Relaxed structures: La2YSnN

In La2YSnN, every Y atom was replaced by Sc or Lu. Each began in the structure of La2YSnN, and the atoms and the lattice relaxed within its symmetry.

La2YSnN (P4/mmm), relaxed in PBEsol (our DFT code):
{"group": "P4/mmm", "cell": {"a": 5.043, "c": 4.783}, "sites": [["La", "2e", 0, 0.5, 0.5], ["N", "1b", 0, 0, 0.5], ["Sn", "1c", 0.5, 0.5, 0], ["Y", "1a", 0, 0, 0]]}

La2YSnN (P4/mmm), relaxed in AM05 (VASP):
{"group": "P4/mmm", "cell": {"a": 5.044, "c": 4.785}, "sites": [["La", "2e", 0, 0.5, 0.5], ["N", "1b", 0, 0, 0.5], ["Sn", "1c", 0.5, 0.5, 0], ["Y", "1a", 0, 0, 0]]}

La2YSnN (P4/mmm), relaxed in TM (VASP):
{"group": "P4/mmm", "cell": {"a": 5.076, "c": 4.806}, "sites": [["La", "2e", 0, 0.5, 0.5], ["N", "1b", 0, 0, 0.5], ["Sn", "1c", 0.5, 0.5, 0], ["Y", "1a", 0, 0, 0]]}

La2YSnN (P4/mmm), relaxed in vdW-DF (SIESTA):
{"group": "P4/mmm", "cell": {"a": 5.212, "c": 4.885}, "sites": [["La", "2e", 0, 0.5, 0.5], ["N", "1b", 0, 0, 0.5], ["Sn", "1c", 0.5, 0.5, 0], ["Y", "1a", 0, 0, 0]]}

La2ScSnN (P4/mmm), unstable to distortion according to a learned potential, relaxed in PBEsol (our DFT code):
{"group": "P4/mmm", "cell": {"a": 5.13, "c": 4.395}, "sites": [["La", "2e", 0, 0.5, 0.5], ["N", "1b", 0, 0, 0.5], ["Sc", "1a", 0, 0, 0], ["Sn", "1c", 0.5, 0.5, 0]]}

La2ScSnN (P4/mmm), unstable to distortion according to a learned potential, relaxed in AM05 (VASP):
{"group": "P4/mmm", "cell": {"a": 5.129, "c": 4.405}, "sites": [["La", "2e", 0, 0.5, 0.5], ["N", "1b", 0, 0, 0.5], ["Sc", "1a", 0, 0, 0], ["Sn", "1c", 0.5, 0.5, 0]]}

La2ScSnN (P4/mmm), unstable to distortion according to a learned potential, relaxed in TM (VASP):
{"group": "P4/mmm", "cell": {"a": 5.163, "c": 4.423}, "sites": [["La", "2e", 0, 0.5, 0.5], ["N", "1b", 0, 0, 0.5], ["Sc", "1a", 0, 0, 0], ["Sn", "1c", 0.5, 0.5, 0]]}

La2ScSnN (P4/mmm), unstable to distortion according to a learned potential, relaxed in vdW-DF (SIESTA):
{"group": "P4/mmm", "cell": {"a": 5.307, "c": 4.475}, "sites": [["La", "2e", 0, 0.5, 0.5], ["N", "1b", 0, 0, 0.5], ["Sc", "1a", 0, 0, 0], ["Sn", "1c", 0.5, 0.5, 0]]}

La2LuSnN (P4/mmm), unstable to distortion according to a learned potential, relaxed in PBEsol (our DFT code):
{"group": "P4/mmm", "cell": {"a": 5.096, "c": 4.609}, "sites": [["La", "2e", 0, 0.5, 0.5], ["Lu", "1a", 0, 0, 0], ["N", "1b", 0, 0, 0.5], ["Sn", "1c", 0.5, 0.5, 0]]}

La2LuSnN (P4/mmm), unstable to distortion according to a learned potential, relaxed in AM05 (VASP):
{"group": "P4/mmm", "cell": {"a": 5.094, "c": 4.62}, "sites": [["La", "2e", 0, 0.5, 0.5], ["Lu", "1a", 0, 0, 0], ["N", "1b", 0, 0, 0.5], ["Sn", "1c", 0.5, 0.5, 0]]}

La2LuSnN (P4/mmm), unstable to distortion according to a learned potential, relaxed in vdW-DF (SIESTA):
{"group": "P4/mmm", "cell": {"a": 5.278, "c": 4.717}, "sites": [["La", "2e", 0, 0.5, 0.5], ["Lu", "1a", 0, 0, 0], ["N", "1b", 0, 0, 0.5], ["Sn", "1c", 0.5, 0.5, 0]]}

La2ScSnN (P4/mmm), held on the lattice of La2YSnN, relaxed in r2SCAN (our DFT code):
{"group": "P4/mmm", "cell": {"a": 5.113, "c": 4.833}, "sites": [["La", "2e", 0, 0.5, 0.5], ["N", "1b", 0, 0, 0.5], ["Sc", "1a", 0, 0, 0], ["Sn", "1c", 0.5, 0.5, 0]]}

La2ScSnN (P4/mmm), held on the lattice of La2YSnN, relaxed in PBEsol (our DFT code):
{"group": "P4/mmm", "cell": {"a": 5.043, "c": 4.783}, "sites": [["La", "2e", 0, 0.5, 0.5], ["N", "1b", 0, 0, 0.5], ["Sc", "1a", 0, 0, 0], ["Sn", "1c", 0.5, 0.5, 0]]}

La2ScSnN (P4/mmm), held on the lattice of La2YSnN, relaxed in AM05 (VASP):
{"group": "P4/mmm", "cell": {"a": 5.044, "c": 4.785}, "sites": [["La", "2e", 0, 0.5, 0.5], ["N", "1b", 0, 0, 0.5], ["Sc", "1a", 0, 0, 0], ["Sn", "1c", 0.5, 0.5, 0]]}

La2ScSnN (P4/mmm), held on the lattice of La2YSnN, relaxed in TM (VASP):
{"group": "P4/mmm", "cell": {"a": 5.076, "c": 4.806}, "sites": [["La", "2e", 0, 0.5, 0.5], ["N", "1b", 0, 0, 0.5], ["Sc", "1a", 0, 0, 0], ["Sn", "1c", 0.5, 0.5, 0]]}

La2ScSnN (P4/mmm), held on the lattice of La2YSnN, relaxed in vdW-DF (SIESTA):
{"group": "P4/mmm", "cell": {"a": 5.211, "c": 4.885}, "sites": [["La", "2e", 0, 0.5, 0.5], ["N", "1b", 0, 0, 0.5], ["Sc", "1a", 0, 0, 0], ["Sn", "1c", 0.5, 0.5, 0]]}
